Relaxed structures: Zr4N

In Zr4N, every Zr atom was replaced by Ti or Hf. Each began in the structure of Zr4N, and the atoms and the lattice relaxed within its symmetry.

Zr4N (Pm-3m), relaxed in LDA (ABINIT):
{"group": "Pm-3m", "cell": {"a": 4.475}, "sites": [["N", "1b", 0.5, 0.5, 0.5], ["Zr", "1a", 0, 0, 0], ["Zr", "3c", 0, 0.5, 0.5]]}

Zr4N (Pm-3m), relaxed in LAK (VASP):
{"group": "Pm-3m", "cell": {"a": 4.63}, "sites": [["N", "1b", 0.5, 0.5, 0.5], ["Zr", "1a", 0, 0, 0], ["Zr", "3c", 0, 0.5, 0.5]]}

Ti4N (Pm-3m), relaxed in LDA (ABINIT):
{"group": "Pm-3m", "cell": {"a": 4.082}, "sites": [["N", "1b", 0.5, 0.5, 0.5], ["Ti", "1a", 0, 0, 0], ["Ti", "3c", 0, 0.5, 0.5]]}

Ti4N (Pm-3m), relaxed in LAK (VASP):
{"group": "Pm-3m", "cell": {"a": 4.21}, "sites": [["N", "1b", 0.5, 0.5, 0.5], ["Ti", "1a", 0, 0, 0], ["Ti", "3c", 0, 0.5, 0.5]]}

Hf4N (Pm-3m), relaxed in r2SCAN (VASP):
{"group": "Pm-3m", "cell": {"a": 4.487}, "sites": [["Hf", "1a", 0, 0, 0], ["Hf", "3c", 0, 0.5, 0.5], ["N", "1b", 0.5, 0.5, 0.5]]}

Hf4N (Pm-3m), relaxed in PBEsol (VASP):
{"group": "Pm-3m", "cell": {"a": 4.452}, "sites": [["Hf", "1a", 0, 0, 0], ["Hf", "3c", 0, 0.5, 0.5], ["N", "1b", 0.5, 0.5, 0.5]]}

Hf4N (Pm-3m), relaxed in LDA (ABINIT):
{"group": "Pm-3m", "cell": {"a": 4.396}, "sites": [["Hf", "1a", 0, 0, 0], ["Hf", "3c", 0, 0.5, 0.5], ["N", "1b", 0.5, 0.5, 0.5]]}

Hf4N (Pm-3m), relaxed in LAK (VASP):
{"group": "Pm-3m", "cell": {"a": 4.546}, "sites": [["Hf", "1a", 0, 0, 0], ["Hf", "3c", 0, 0.5, 0.5], ["N", "1b", 0.5, 0.5, 0.5]]}

Ti4N (Pm-3m), held on the lattice of Zr4N, spin-polarized, relaxed in r2SCAN (VASP):
{"group": "Pm-3m", "cell": {"a": 4.563}, "sites": [["N", "1b", 0.5, 0.5, 0.5], ["Ti", "1a", 0, 0, 0], ["Ti", "3c", 0, 0.5, 0.5]]}

Ti4N (Pm-3m), held on the lattice of Zr4N, spin-polarized, relaxed in PBEsol (VASP):
{"group": "Pm-3m", "cell": {"a": 4.511}, "sites": [["N", "1b", 0.5, 0.5, 0.5], ["Ti", "1a", 0, 0, 0], ["Ti", "3c", 0, 0.5, 0.5]]}

Ti4N (Pm-3m), held on the lattice of Zr4N, spin-polarized, relaxed in LDA (ABINIT):
{"group": "Pm-3m", "cell": {"a": 4.476}, "sites": [["N", "1b", 0.5, 0.5, 0.5], ["Ti", "1a", 0, 0, 0], ["Ti", "3c", 0, 0.5, 0.5]]}

Ti4N (Pm-3m), held on the lattice of Zr4N, spin-polarized, relaxed in LAK (VASP):
{"group": "Pm-3m", "cell": {"a": 4.63}, "sites": [["N", "1b", 0.5, 0.5, 0.5], ["Ti", "1a", 0, 0, 0], ["Ti", "3c", 0, 0.5, 0.5]]}
